Monoclinic NaCd2ScSe3S from first principles

This crystal was modelled from NaCd2GaS4 (I-42m) by replacing 75% of the S by Se in an ordered pattern, then replacing Ga by Sc.

Method
Our DFT code relaxed the cell in r2SCAN, with our DFT code's soft PAW datasets, plane waves to 500 eV, Gaussian smearing of 0.02 eV. That geometry also served for the hybrid HSE06 (VASP). A copy was also relaxed with PBEsol (our DFT code).

Computing times, on virtual CPUs of a shared AMD EPYC server
Method | k-points | One run
r2SCAN (our DFT code) | 5×5×6 | 2.4 min on 1 CPU
PBEsol (our DFT code) | 5×5×6 | 77 s on 1 CPU
r2SCAN+rVV10 (our DFT code) | 5×5×6 | 71 s on 1 CPU
mTASK (VASP) | 5×5×6 | not given
r2SCANh (VASP) | 3×3×3 | not given
HSE06 (VASP) | 3×3×3 | not given
One run is the wall time to compute the 8-atom cell from scratch, at fixed geometry with those k-points, plus any analysis of its bands, orbitals and charges, which differs between methods.

The formation energy's elemental references include the S8 molecule.

Properties
Property | Method and value
Band gap (eV) | r2SCAN gives 2.12, HSE06 gives 2.64, PBEsol gives 1.61
Formation energy (eV/atom) | r2SCAN gives −1.201, PBEsol gives −0.964
Volume per atom (Å³) | r2SCAN gives 28.54, PBEsol gives 27.91
Mean static permittivity | r2SCAN gives 8.6, PBEsol gives 9.3
Bulk modulus (GPa) | PBEsol gives 42
Harmonic-mean electron mass (m_e) | r2SCAN gives 0.324, PBEsol gives 0.291

In r2SCAN the gap is indirect; the valence edge is mainly Se p. mTASK in the program VASP disagrees on the harmonic-mean electron mass, giving 0.454 m_e.

Stability
At 0 K, r2SCAN finds no imaginary vibration at the zone centre.

Structure
The crystal is monoclinic (Cm). Its primitive cell in extended XYZ format, in Å:
8
Lattice="-3.1158 3.0633 5.9166 3.0633 -3.1158 5.9166 3.1493 3.1493 -5.9499" pbc="T T T"
Na 3.013 3.013 5.966
Se 1.457 -1.448 4.409
Se 1.663 1.663 1.437
Se -1.448 1.457 4.409
S 1.394 1.394 7.416
Sc 0.016 0.016 5.946
Cd 3.133 -0.017 2.909
Cd -0.017 3.133 2.909